Computed properties of ZrTaIr2Si2 (Pmn21)

The starting structure is that of TaIrSi (Pnma), with 1/2 of the Ta replaced by Zr in one ordered arrangement.

PBEsol: plane-wave DFT (VASP), gave the structure
PET-OMat-S: machine-learned potential, relaxed for itself

Computing times, on virtual CPUs of a shared server
Method | k-points | One run
PBEsol (VASP) | 9×5×5 | 2.3 min on 2 CPUs
r2SCAN (VASP) | 9×5×5 | 2.8 min on 4 CPUs
PET-OMat-S | n/a | under 1 s on 1 CPU
One run is the wall time to compute the 12-atom cell from scratch, at fixed geometry with those k-points, plus any analysis of its bands, orbitals and charges, which differs between methods.

The density of states is a broadened average over interpolated bands, and can be 20% or more from the value at the Fermi level itself.

The crystal is orthorhombic (Pmn21). Its primitive cell in POSCAR format:
ZrTaIr2Si2
1.0
3.8538 0 0
0 6.4393 0
0 0 7.3242
Si Zr Ta Ir
4 2 2 4
Direct
0.5 0.5179 0.1224
0.5 0.0258 0.3788
0 0.9742 0.8788
0 0.4821 0.6224
0 0.7292 0.3224
0.5 0.2708 0.8224
0 0.2279 0.1775
0.5 0.7721 0.6775
0.5 0.8987 0.0629
0.5 0.3988 0.4361
0 0.1013 0.5629
0 0.6012 0.9361

At 0 K, PET-OMat-S finds no imaginary vibration in a supercell of 48 atoms.

Formation energy (eV/atom): PBEsol gives −1.011, PET-OMat-S gives −0.965
Volume per atom (Å³): PBEsol gives 15.15, PET-OMat-S gives 15.54
Bulk modulus (GPa): PET-OMat-S gives 223
Density of states within 0.4 eV of E_F (states/eV per atom): PBEsol gives 0.47

It has no band gap in PBEsol, and the states at the Fermi level are mainly Ir d and Ta d.